Relaxed structures: BiSbSTe2

In BiSbSTe2, a fraction x of the Te atoms was replaced by Se. Every composition used one cell of 10 atoms with 4 of these sites, and the atoms and the lattice relaxed.

BiSbSTe2 (C2/m), relaxed in r2SCAN+D3(BJ) (our DFT code):
{"group": "C2/m", "cell": {"a": 20.426, "b": 4.225, "c": 7.27, "beta": 96.05}, "sites": [["Bi", "4i", 0.1023, 0.5, 0.202], ["S", "4i", 0.1667, 0, 0.3937], ["Sb", "4i", 0.1017, 0, 0.6818], ["Te", "2a", 0, 0, 0], ["Te", "2d", 0, 0.5, 0.5], ["Te", "4i", 0.187, 0.5, 0.8703]]}

BiSbSTe2 (C2/m), relaxed in rVV10 (our DFT code):
{"group": "C2/m", "cell": {"a": 20.318, "b": 4.319, "c": 7.426, "beta": 96.14}, "sites": [["Bi", "4i", 0.1049, 0.5, 0.2028], ["S", "4i", 0.1711, 0, 0.393], ["Sb", "4i", 0.1043, 0, 0.6813], ["Te", "2a", 0, 0, 0], ["Te", "2d", 0, 0.5, 0.5], ["Te", "4i", 0.1911, 0.5, 0.8724]]}

BiSbSTe2 (C2/m), relaxed in BEEF-vdW (VASP):
{"group": "C2/m", "cell": {"a": 21.257, "b": 4.305, "c": 7.403, "beta": 95.97}, "sites": [["Bi", "4i", 0.0999, 0.5, 0.2014], ["S", "4i", 0.1624, 0, 0.3915], ["Sb", "4i", 0.1002, 0, 0.6807], ["Te", "2a", 0, 0, 0], ["Te", "2d", 0, 0.5, 0.5], ["Te", "4i", 0.1829, 0.5, 0.8708]]}

BiSbSTe2 (C2/m), relaxed in r2SCAN+rVV10 (our DFT code):
{"group": "C2/m", "cell": {"a": 20.444, "b": 4.228, "c": 7.276, "beta": 96.05}, "sites": [["Bi", "4i", 0.1023, 0.5, 0.2021], ["S", "4i", 0.1668, 0, 0.3938], ["Sb", "4i", 0.1017, 0, 0.6819], ["Te", "2a", 0, 0, 0], ["Te", "2d", 0, 0.5, 0.5], ["Te", "4i", 0.1871, 0.5, 0.8704]]}

BiSbSTe2 (C2/m), relaxed in HSE06+D3(BJ) (our DFT code):
{"group": "C2/m", "cell": {"a": 19.71, "b": 4.161, "c": 7.154, "beta": 96.37}, "sites": [["Bi", "4i", 0.105, 0.5, 0.2039], ["S", "4i", 0.1722, 0, 0.3976], ["Sb", "4i", 0.1033, 0, 0.6832], ["Te", "2a", 0, 0, 0], ["Te", "2d", 0, 0.5, 0.5], ["Te", "4i", 0.1911, 0.5, 0.8725]]}

BiSbSTe2 (C2/m), relaxed in LDA (CP2K):
{"group": "C2/m", "cell": {"a": 19.665, "b": 4.204, "c": 7.225, "beta": 96.14}, "sites": [["Bi", "4i", 0.1055, 0.5, 0.2027], ["S", "4i", 0.1738, 0, 0.3939], ["Sb", "4i", 0.1036, 0, 0.6824], ["Te", "2a", 0, 0, 0], ["Te", "2d", 0, 0.5, 0.5], ["Te", "4i", 0.193, 0.5, 0.8727]]}

Bi2Sb2S2Te3Se (Cm), relaxed in r2SCAN+D3(BJ) (our DFT code):
{"group": "Cm", "cell": {"a": 20.015, "b": 4.182, "c": 7.212, "beta": 97.07}, "sites": [["Bi", "2a", 0.103, 0.5, 0.2076], ["Bi", "2a", 0.3917, 0, 0.7941], ["S", "2a", 0.1709, 0, 0.4022], ["S", "2a", 0.3268, 0.5, 0.5939], ["Sb", "2a", 0.1051, 0, 0.6886], ["Sb", "2a", 0.3954, 0.5, 0.306], ["Se", "2a", 0.3195, 0, 0.1235], ["Te", "2a", 0.192, 0.5, 0.8842], ["Te", "2a", 0.4972, 0, 0.5013], ["Te", "2a", 0.4985, 0.5, 0.9986]]}

Bi2Sb2S2Te3Se (Cm), relaxed in rVV10 (our DFT code):
{"group": "Cm", "cell": {"a": 19.909, "b": 4.278, "c": 7.368, "beta": 97.14}, "sites": [["Bi", "2a", 0.1104, 0.5, 0.2065], ["Bi", "2a", 0.3939, 0, 0.7913], ["S", "2a", 0.1775, 0, 0.4041], ["S", "2a", 0.3244, 0.5, 0.5984], ["Sb", "2a", 0.1076, 0, 0.6938], ["Sb", "2a", 0.3923, 0.5, 0.3122], ["Se", "2a", 0.1852, 0.5, 0.8794], ["Te", "2a", 0.0012, 0, 0.0009], ["Te", "2a", 0.0034, 0.5, 0.4994], ["Te", "2a", 0.3042, 0, 0.1139]]}

Bi2Sb2S2Te3Se (Cm), relaxed in HSE06+D3(BJ) (our DFT code):
{"group": "Cm", "cell": {"a": 19.304, "b": 4.12, "c": 7.108, "beta": 97.22}, "sites": [["Bi", "2a", 0.1064, 0.5, 0.2093], ["Bi", "2a", 0.3901, 0, 0.7923], ["S", "2a", 0.1759, 0, 0.4048], ["S", "2a", 0.3221, 0.5, 0.591], ["Sb", "2a", 0.1064, 0, 0.69], ["Sb", "2a", 0.3927, 0.5, 0.3049], ["Se", "2a", 0.3146, 0, 0.1229], ["Te", "2a", 0.1963, 0.5, 0.8857], ["Te", "2a", 0.4969, 0, 0.5008], ["Te", "2a", 0.4987, 0.5, 0.9983]]}

Bi2Sb2S2Te3Se (Cm), relaxed in LDA (CP2K):
{"group": "Cm", "cell": {"a": 19.175, "b": 4.162, "c": 7.178, "beta": 97.14}, "sites": [["Bi", "2a", 0.1078, 0.5, 0.2095], ["Bi", "2a", 0.3893, 0, 0.7934], ["S", "2a", 0.1796, 0, 0.4032], ["S", "2a", 0.3187, 0.5, 0.5947], ["Sb", "2a", 0.1072, 0, 0.6887], ["Sb", "2a", 0.3919, 0.5, 0.3048], ["Se", "2a", 0.3119, 0, 0.1198], ["Te", "2a", 0.1983, 0.5, 0.8868], ["Te", "2a", 0.4964, 0, 0.4999], ["Te", "2a", 0.4988, 0.5, 0.9992]]}

BiSbSTeSe (Cm), relaxed in r2SCAN+D3(BJ) (our DFT code):
{"group": "Cm", "cell": {"a": 19.68, "b": 4.142, "c": 7.16, "beta": 97.16}, "sites": [["Bi", "2a", 0.1059, 0.5, 0.2142], ["Bi", "2a", 0.3972, 0, 0.7838], ["S", "2a", 0.1747, 0, 0.4103], ["S", "2a", 0.327, 0.5, 0.5931], ["Sb", "2a", 0.1005, 0, 0.6894], ["Sb", "2a", 0.4011, 0.5, 0.3156], ["Se", "2a", 0.0034, 0.5, 0.4992], ["Se", "2a", 0.1772, 0.5, 0.8768], ["Te", "2a", 0.0008, 0, 0.0015], ["Te", "2a", 0.3121, 0, 0.1162]]}

BiSbSTeSe (Cm), relaxed in rVV10 (our DFT code):
{"group": "Cm", "cell": {"a": 19.559, "b": 4.234, "c": 7.317, "beta": 97.23}, "sites": [["Bi", "2a", 0.108, 0.5, 0.2147], ["Bi", "2a", 0.3944, 0, 0.7828], ["S", "2a", 0.1788, 0, 0.4088], ["S", "2a", 0.3227, 0.5, 0.5937], ["Sb", "2a", 0.1033, 0, 0.6896], ["Sb", "2a", 0.3984, 0.5, 0.3156], ["Se", "2a", 0.0039, 0.5, 0.4998], ["Se", "2a", 0.182, 0.5, 0.8794], ["Te", "2a", 0.0007, 0, 0.001], ["Te", "2a", 0.3078, 0, 0.1145]]}

BiSbSTeSe (Cm), relaxed in BEEF-vdW (VASP):
{"group": "Cm", "cell": {"a": 20.657, "b": 4.217, "c": 7.29, "beta": 97.12}, "sites": [["Bi", "2a", 0.0988, 0.5, 0.2153], ["Bi", "2a", 0.3967, 0, 0.7861], ["S", "2a", 0.1665, 0, 0.4065], ["S", "2a", 0.3313, 0.5, 0.5928], ["Sb", "2a", 0.0974, 0, 0.6847], ["Sb", "2a", 0.4024, 0.5, 0.3097], ["Se", "2a", 0.3281, 0, 0.121], ["Se", "2a", 0.4969, 0, 0.5001], ["Te", "2a", 0.1829, 0.5, 0.8843], ["Te", "2a", 0.4992, 0.5, 0.9995]]}

BiSbSTeSe (Cm), relaxed in r2SCAN+rVV10 (our DFT code):
{"group": "Cm", "cell": {"a": 19.693, "b": 4.144, "c": 7.166, "beta": 97.12}, "sites": [["Bi", "2a", 0.1059, 0.5, 0.2138], ["Bi", "2a", 0.3972, 0, 0.7838], ["S", "2a", 0.1749, 0, 0.4102], ["S", "2a", 0.3268, 0.5, 0.5934], ["Sb", "2a", 0.1005, 0, 0.6891], ["Sb", "2a", 0.4011, 0.5, 0.3157], ["Se", "2a", 0.0034, 0.5, 0.4992], ["Se", "2a", 0.1773, 0.5, 0.8766], ["Te", "2a", 0.0008, 0, 0.0017], ["Te", "2a", 0.312, 0, 0.1165]]}

BiSbSTeSe (Cm), relaxed in HSE06+D3(BJ) (our DFT code):
{"group": "Cm", "cell": {"a": 18.995, "b": 4.083, "c": 7.063, "beta": 97.27}, "sites": [["Bi", "2a", 0.1057, 0.5, 0.2175], ["Bi", "2a", 0.392, 0, 0.7848], ["S", "2a", 0.178, 0, 0.4082], ["S", "2a", 0.3205, 0.5, 0.5876], ["Sb", "2a", 0.1005, 0, 0.6846], ["Sb", "2a", 0.3975, 0.5, 0.3106], ["Se", "2a", 0.3182, 0, 0.1227], ["Se", "2a", 0.4962, 0, 0.5009], ["Te", "2a", 0.1921, 0.5, 0.8849], ["Te", "2a", 0.4993, 0.5, 0.9982]]}

BiSbSTeSe (Cm), relaxed in LDA (CP2K):
{"group": "Cm", "cell": {"a": 18.828, "b": 4.119, "c": 7.119, "beta": 97.29}, "sites": [["Bi", "2a", 0.1071, 0.5, 0.2178], ["Bi", "2a", 0.391, 0, 0.7855], ["S", "2a", 0.1818, 0, 0.4079], ["S", "2a", 0.3169, 0.5, 0.5898], ["Sb", "2a", 0.1009, 0, 0.6832], ["Sb", "2a", 0.3971, 0.5, 0.3107], ["Se", "2a", 0.3157, 0, 0.1205], ["Se", "2a", 0.4959, 0, 0.5], ["Te", "2a", 0.1943, 0.5, 0.8855], ["Te", "2a", 0.4993, 0.5, 0.9991]]}

Bi2Sb2S2TeSe3 (Cm), relaxed in r2SCAN+D3(BJ) (our DFT code):
{"group": "Cm", "cell": {"a": 19.668, "b": 4.091, "c": 7.063, "beta": 96.81}, "sites": [["Bi", "2a", 0.095, 0.5, 0.202], ["Bi", "2a", 0.4009, 0, 0.7992], ["S", "2a", 0.1667, 0, 0.3974], ["S", "2a", 0.3307, 0.5, 0.5984], ["Sb", "2a", 0.0977, 0, 0.6861], ["Sb", "2a", 0.4015, 0.5, 0.3101], ["Se", "2a", 0.3229, 0, 0.1259], ["Se", "2a", 0.4976, 0, 0.501], ["Se", "2a", 0.4986, 0.5, 0.9984], ["Te", "2a", 0.1884, 0.5, 0.8815]]}

Bi2Sb2S2TeSe3 (Cm), relaxed in rVV10 (our DFT code):
{"group": "Cm", "cell": {"a": 19.525, "b": 4.181, "c": 7.217, "beta": 96.94}, "sites": [["Bi", "2a", 0.098, 0.5, 0.2036], ["Bi", "2a", 0.3987, 0, 0.7982], ["S", "2a", 0.1714, 0, 0.3979], ["S", "2a", 0.3264, 0.5, 0.5987], ["Sb", "2a", 0.1001, 0, 0.6862], ["Sb", "2a", 0.3988, 0.5, 0.3097], ["Se", "2a", 0.318, 0, 0.1232], ["Se", "2a", 0.4971, 0, 0.5004], ["Se", "2a", 0.4988, 0.5, 0.9986], ["Te", "2a", 0.1925, 0.5, 0.8835]]}

Bi2Sb2S2TeSe3 (Cm), relaxed in HSE06+D3(BJ) (our DFT code):
{"group": "Cm", "cell": {"a": 18.981, "b": 4.037, "c": 6.972, "beta": 97.02}, "sites": [["Bi", "2a", 0.1014, 0.5, 0.2028], ["Bi", "2a", 0.402, 0, 0.7961], ["S", "2a", 0.1742, 0, 0.405], ["S", "2a", 0.3282, 0.5, 0.5994], ["Sb", "2a", 0.1005, 0, 0.6914], ["Sb", "2a", 0.4008, 0.5, 0.3125], ["Se", "2a", 0.0014, 0, 0.0019], ["Se", "2a", 0.0026, 0.5, 0.4989], ["Se", "2a", 0.1817, 0.5, 0.8753], ["Te", "2a", 0.3072, 0, 0.1167]]}

Bi2Sb2S2TeSe3 (Cm), relaxed in LDA (CP2K):
{"group": "Cm", "cell": {"a": 18.82, "b": 4.066, "c": 7.022, "beta": 96.97}, "sites": [["Bi", "2a", 0.0992, 0.5, 0.2041], ["Bi", "2a", 0.398, 0, 0.798], ["S", "2a", 0.1746, 0, 0.4002], ["S", "2a", 0.3232, 0.5, 0.5969], ["Sb", "2a", 0.0988, 0, 0.6874], ["Sb", "2a", 0.3998, 0.5, 0.3079], ["Se", "2a", 0.3161, 0, 0.1227], ["Se", "2a", 0.4971, 0, 0.5003], ["Se", "2a", 0.4987, 0.5, 0.9988], ["Te", "2a", 0.1945, 0.5, 0.8837]]}

BiSbSSe2 (C2/m), relaxed in rVV10 (our DFT code):
{"group": "C2/m", "cell": {"a": 19.121, "b": 4.137, "c": 7.159, "beta": 97.23}, "sites": [["Bi", "4i", 0.103, 0.5, 0.2036], ["S", "4i", 0.1776, 0, 0.404], ["Sb", "4i", 0.1037, 0, 0.6939], ["Se", "2a", 0, 0, 0], ["Se", "2d", 0, 0.5, 0.5], ["Se", "4i", 0.1866, 0.5, 0.8833]]}

BiSbSSe2 (C2/m), relaxed in r2SCAN+rVV10 (our DFT code):
{"group": "C2/m", "cell": {"a": 19.292, "b": 4.049, "c": 7.01, "beta": 97.04}, "sites": [["Bi", "4i", 0.1003, 0.5, 0.2023], ["S", "4i", 0.1733, 0, 0.4038], ["Sb", "4i", 0.1009, 0, 0.6932], ["Se", "2a", 0, 0, 0], ["Se", "2d", 0, 0.5, 0.5], ["Se", "4i", 0.1819, 0.5, 0.8802]]}

BiSbSSe2 (C2/m), relaxed in HSE06+D3(BJ) (our DFT code):
{"group": "C2/m", "cell": {"a": 18.66, "b": 3.996, "c": 6.919, "beta": 97.23}, "sites": [["Bi", "4i", 0.1025, 0.5, 0.2038], ["S", "4i", 0.1772, 0, 0.4064], ["Sb", "4i", 0.1027, 0, 0.6946], ["Se", "2a", 0, 0, 0], ["Se", "2d", 0, 0.5, 0.5], ["Se", "4i", 0.186, 0.5, 0.8816]]}

BiSbSSe2 (C2/m), relaxed in LDA (CP2K):
{"group": "C2/m", "cell": {"a": 18.366, "b": 4.022, "c": 6.965, "beta": 97.27}, "sites": [["Bi", "4i", 0.1042, 0.5, 0.2041], ["S", "4i", 0.1819, 0, 0.4058], ["Sb", "4i", 0.1032, 0, 0.6954], ["Se", "2a", 0, 0, 0], ["Se", "2d", 0, 0.5, 0.5], ["Se", "4i", 0.1894, 0.5, 0.8843]]}
